Relaxed structures: MnCr2SiSe6

Biaxial strain was applied to MnCr2SiSe6 in the (0001) plane. Positive strain is tensile. Indices refer to the conventional cell of the ordered crystal (R3). The atoms and the rest of the lattice relaxed, so that the only stress is the imposed one.

MnCr2SiSe6 (R3), spin-polarized, relaxed in HSE06:
{"group": "R3", "cell": {"a": 6.41, "c": 17.292}, "sites": [["Cr", "3a", 0, 0, 0.1902], ["Cr", "3a", 0, 0, 0.695], ["Mn", "3a", 0, 0, 0.9918], ["Se", "9b", 0.012, 0.3578, 0.7657], ["Se", "9b", 0.0459, 0.6805, 0.2605], ["Si", "3a", 0, 0, 0.5026]]}

MnCr2SiSe6 (R3), -2% biaxial strain in the (0001) plane, spin-polarized, relaxed in HSE06:
{"group": "R3", "cell": {"a": 6.281, "c": 17.587}, "sites": [["Cr", "3a", 0, 0, 0.1891], ["Cr", "3a", 0, 0, 0.6934], ["Mn", "3a", 0, 0, 0.9944], ["Se", "9b", 0.0108, 0.3224, 0.0994], ["Se", "9b", 0.0427, 0.6798, 0.26], ["Si", "3a", 0, 0, 0.5032]]}

MnCr2SiSe6 (R3), -2% biaxial strain in the (0001) plane, spin-polarized, relaxed in PBEsol:
{"group": "R3", "cell": {"a": 6.182, "c": 17.123}, "sites": [["Cr", "3a", 0, 0, 0.3091], ["Cr", "3a", 0, 0, 0.8085], ["Mn", "3a", 0, 0, 0.999], ["Se", "9b", 0.0002, 0.6887, 0.4046], ["Se", "9b", 0.0034, 0.3119, 0.9034], ["Si", "3a", 0, 0, 0.501]]}

MnCr2SiSe6 (R3), -2% biaxial strain in the (0001) plane, spin-polarized, relaxed in r2SCAN:
{"group": "R3", "cell": {"a": 6.28, "c": 17.624}, "sites": [["Cr", "3a", 0, 0, 0.3071], ["Cr", "3a", 0, 0, 0.8109], ["Mn", "3a", 0, 0, 0.0039], ["Se", "9b", 0.0104, 0.7043, 0.4064], ["Se", "9b", 0.0212, 0.345, 0.5679], ["Si", "3a", 0, 0, 0.4967]]}

MnCr2SiSe6 (R3), -1% biaxial strain in the (0001) plane, spin-polarized, relaxed in HSE06:
{"group": "R3", "cell": {"a": 6.345, "c": 17.438}, "sites": [["Cr", "3a", 0, 0, 0.3058], ["Cr", "3a", 0, 0, 0.8103], ["Mn", "3a", 0, 0, 0.007], ["Se", "9b", 0.0136, 0.7111, 0.4064], ["Se", "9b", 0.0232, 0.3448, 0.5674], ["Si", "3a", 0, 0, 0.4971]]}

MnCr2SiSe6 (R3), -1% biaxial strain in the (0001) plane, spin-polarized, relaxed in PBEsol:
{"group": "R3", "cell": {"a": 6.245, "c": 16.954}, "sites": [["Cr", "3a", 0, 0, 0.3084], ["Cr", "3a", 0, 0, 0.8081], ["Mn", "3a", 0, 0, 0.9997], ["Se", "9b", 0.0008, 0.6899, 0.4046], ["Se", "9b", 0.003, 0.3108, 0.9035], ["Si", "3a", 0, 0, 0.5012]]}

MnCr2SiSe6 (R3), -1% biaxial strain in the (0001) plane, spin-polarized, relaxed in r2SCAN:
{"group": "R3", "cell": {"a": 6.344, "c": 17.475}, "sites": [["Cr", "3a", 0, 0, 0.1896], ["Cr", "3a", 0, 0, 0.6938], ["Mn", "3a", 0, 0, 0.9949], ["Se", "9b", 0.0103, 0.321, 0.0986], ["Se", "9b", 0.0394, 0.6776, 0.2604], ["Si", "3a", 0, 0, 0.503]]}

MnCr2SiSe6 (R3), +1% biaxial strain in the (0001) plane, spin-polarized, relaxed in HSE06:
{"group": "R3", "cell": {"a": 6.474, "c": 17.15}, "sites": [["Cr", "3a", 0, 0, 0.1906], ["Cr", "3a", 0, 0, 0.6957], ["Mn", "3a", 0, 0, 0.9906], ["Se", "9b", 0.0125, 0.359, 0.7656], ["Se", "9b", 0.0473, 0.6806, 0.2607], ["Si", "3a", 0, 0, 0.5024]]}

MnCr2SiSe6 (R3), +1% biaxial strain in the (0001) plane, spin-polarized, relaxed in PBEsol:
{"group": "R3", "cell": {"a": 6.371, "c": 16.62}, "sites": [["Cr", "3a", 0, 0, 0.1926], ["Cr", "3a", 0, 0, 0.6928], ["Mn", "3a", 0, 0, 0.9992], ["Se", "9b", 0.0252, 0.6685, 0.2621], ["Se", "9b", 0.027, 0.3577, 0.763], ["Si", "3a", 0, 0, 0.4984]]}

MnCr2SiSe6 (R3), +1% biaxial strain in the (0001) plane, spin-polarized, relaxed in r2SCAN:
{"group": "R3", "cell": {"a": 6.472, "c": 17.183}, "sites": [["Cr", "3a", 0, 0, 0.3048], ["Cr", "3a", 0, 0, 0.8094], ["Mn", "3a", 0, 0, 0.0073], ["Se", "9b", 0.0114, 0.709, 0.4058], ["Se", "9b", 0.0251, 0.347, 0.5684], ["Si", "3a", 0, 0, 0.4976]]}

MnCr2SiSe6 (R3), +2% biaxial strain in the (0001) plane, spin-polarized, relaxed in HSE06:
{"group": "R3", "cell": {"a": 6.538, "c": 17.012}, "sites": [["Cr", "3a", 0, 0, 0.3036], ["Cr", "3a", 0, 0, 0.8089], ["Mn", "3a", 0, 0, 0.0103], ["Se", "9b", 0.0138, 0.7151, 0.4057], ["Se", "9b", 0.0267, 0.3462, 0.568], ["Si", "3a", 0, 0, 0.4978]]}

MnCr2SiSe6 (R3), +2% biaxial strain in the (0001) plane, spin-polarized, relaxed in PBEsol:
{"group": "R3", "cell": {"a": 6.434, "c": 16.456}, "sites": [["Cr", "3a", 0, 0, 0.3066], ["Cr", "3a", 0, 0, 0.8071], ["Mn", "3a", 0, 0, 0.0013], ["Se", "9b", 0.0024, 0.6928, 0.4045], ["Se", "9b", 0.0026, 0.3081, 0.9038], ["Si", "3a", 0, 0, 0.5017]]}

MnCr2SiSe6 (R3), +2% biaxial strain in the (0001) plane, spin-polarized, relaxed in r2SCAN:
{"group": "R3", "cell": {"a": 6.536, "c": 17.043}, "sites": [["Cr", "3a", 0, 0, 0.3041], ["Cr", "3a", 0, 0, 0.809], ["Mn", "3a", 0, 0, 0.0082], ["Se", "9b", 0.0115, 0.7102, 0.4056], ["Se", "9b", 0.0261, 0.3476, 0.5686], ["Si", "3a", 0, 0, 0.4978]]}

MnCr2SiSe6 (R3), +2% biaxial strain in the (0001) plane, other dimensions held, spin-polarized, relaxed in HSE06:
{"group": "R3", "cell": {"a": 6.538, "c": 17.295}, "sites": [["Cr", "3a", 0, 0, 0.3044], ["Cr", "3a", 0, 0, 0.8094], ["Mn", "3a", 0, 0, 0.0094], ["Se", "9b", 0.0137, 0.7151, 0.4061], ["Se", "9b", 0.0267, 0.3463, 0.5676], ["Si", "3a", 0, 0, 0.4974]]}

MnCr2SiSe6 (R3), +2% biaxial strain in the (0001) plane, other dimensions held, spin-polarized, relaxed in PBEsol:
{"group": "R3", "cell": {"a": 6.434, "c": 16.785}, "sites": [["Cr", "3a", 0, 0, 0.3071], ["Cr", "3a", 0, 0, 0.8074], ["Mn", "3a", 0, 0, 0.001], ["Se", "9b", 0.0026, 0.6939, 0.4046], ["Se", "9b", 0.003, 0.3078, 0.9037], ["Si", "3a", 0, 0, 0.5013]]}

MnCr2SiSe6 (R3), +2% biaxial strain in the (0001) plane, other dimensions held, spin-polarized, relaxed in r2SCAN:
{"group": "R3", "cell": {"a": 6.536, "c": 17.326}, "sites": [["Cr", "3a", 0, 0, 0.3048], ["Cr", "3a", 0, 0, 0.8094], ["Mn", "3a", 0, 0, 0.0075], ["Se", "9b", 0.0115, 0.7102, 0.4059], ["Se", "9b", 0.0261, 0.3477, 0.5683], ["Si", "3a", 0, 0, 0.4973]]}
